Relaxed structures: CuSbOSe

Hydrostatic pressure was applied to CuSbOSe. The atoms and the lattice relaxed at each pressure.

CuSbOSe (R3m), at 2 GPa, relaxed in PBEsol (VASP):
{"group": "R3m", "cell": {"a": 3.921, "c": 15.88}, "sites": [["Cu", "3a", 0, 0, 0.4352], ["O", "3a", 0, 0, 0.2974], ["Sb", "3a", 0, 0, 0.9656], ["Se", "3a", 0, 0, 0.8019]]}

CuSbOSe (R3m), at 4 GPa, relaxed in PBEsol (VASP):
{"group": "R3m", "cell": {"a": 3.901, "c": 15.686}, "sites": [["Cu", "3a", 0, 0, 0.5648], ["O", "3a", 0, 0, 0.7039], ["Sb", "3a", 0, 0, 0.033], ["Se", "3a", 0, 0, 0.1983]]}

CuSbOSe (R3m), at 8 GPa, relaxed in PBEsol (VASP):
{"group": "R3m", "cell": {"a": 3.865, "c": 15.358}, "sites": [["Cu", "3a", 0, 0, 0.5647], ["O", "3a", 0, 0, 0.7062], ["Sb", "3a", 0, 0, 0.0305], ["Se", "3a", 0, 0, 0.1985]]}
